Relaxed structures: Y2CoGa8

One point defect at a time was put into Y2CoGa8: Ga vacancy (site 2 of 3); Ga vacancy (site 3 of 3); Ga interstitial. The perfect cell has 33 atoms. Its lattice was held, and the atoms relaxed.

Y2CoGa8 (P4/mmm), relaxed in PBE:
{"group": "P4/mmm", "cell": {"a": 4.245, "c": 11.149}, "sites": [["Co", "1a", 0, 0, 0], ["Ga", "2e", 0, 0.5, 0.5], ["Ga", "2h", 0.5, 0.5, 0.3047], ["Ga", "4i", 0, 0.5, 0.1158], ["Y", "2g", 0, 0, 0.3052]]}

A neutral Ga vacancy (site 2 of 3) in Y2CoGa8 (P4/mmm), 33-atom cell, relaxed in PBE:
{"group": "P2/m", "cell": {"a": 6.003, "b": 11.149, "c": 9.492, "beta": 108.43}, "sites": [["Co", "1d", 0.5, 0, 0], ["Co", "2m", 0.1654, 0, 0.3339], ["Ga", "1h", 0.5, 0.5, 0.5], ["Ga", "2i", 0, 0.3062, 0], ["Ga", "2k", 0, 0.1168, 0.5], ["Ga", "2l", 0.5, 0.116, 0.5], ["Ga", "2n", 0.1726, 0.5, 0.8213], ["Ga", "2n", 0.31, 0.5, 0.1566], ["Ga", "4o", 0.1663, 0.1162, 0.8348], ["Ga", "4o", 0.333, 0.309, 0.6655], ["Ga", "4o", 0.3393, 0.1161, 0.1691], ["Y", "2j", 0.5, 0.3053, 0], ["Y", "4o", 0.1665, 0.3049, 0.3336]]}

A neutral Ga vacancy (site 3 of 3) in Y2CoGa8 (P4/mmm), 33-atom cell, relaxed in PBE:
{"group": "Cmm2", "cell": {"a": 6.003, "b": 18.01, "c": 11.149}, "sites": [["Co", "2a", 0, 0, 0.0004], ["Co", "4e", 0, 0.3327, 0.0015], ["Ga", "2b", 0, 0.5, 0.2985], ["Ga", "4c", 0.25, 0.25, 0.1164], ["Ga", "4c", 0.25, 0.25, 0.4999], ["Ga", "4c", 0.25, 0.25, 0.8848], ["Ga", "4e", 0, 0.1649, 0.6969], ["Ga", "4e", 0, 0.1663, 0.3116], ["Ga", "8f", 0.2427, 0.4188, 0.8822], ["Ga", "8f", 0.2436, 0.4187, 0.5013], ["Ga", "8f", 0.2488, 0.0837, 0.1139], ["Y", "2a", 0, 0, 0.3032], ["Y", "2a", 0, 0, 0.694], ["Y", "4e", 0, 0.3323, 0.6947], ["Y", "4e", 0, 0.3337, 0.3041]]}

A neutral Ga interstitial in Y2CoGa8 (P4/mmm), 33-atom cell, relaxed in PBE (doubtful: the result may have an error that comes from the set-up or the analysis):
{"group": "Amm2", "cell": {"a": 11.149, "b": 18.01, "c": 6.003}, "sites": [["Co", "2b", 0.5, 0, 0.3466], ["Co", "4e", 0.5, 0.1673, 0.8423], ["Ga", "2a", 0, 0, 0.7361], ["Ga", "4c", 0.2271, 0, 0.8575], ["Ga", "4d", 0, 0.0847, 0.0952], ["Ga", "4d", 0, 0.1185, 0.5147], ["Ga", "4d", 0, 0.2372, 0.1266], ["Ga", "8f", 0.2069, 0.1685, 0.3369], ["Ga", "8f", 0.3839, 0.2484, 0.5856], ["Ga", "8f", 0.3847, 0.0851, 0.1021], ["Ga", "8f", 0.3853, 0.0834, 0.5942], ["Y", "4c", 0.1908, 0, 0.3592], ["Y", "8f", 0.1935, 0.1655, 0.8378]]}
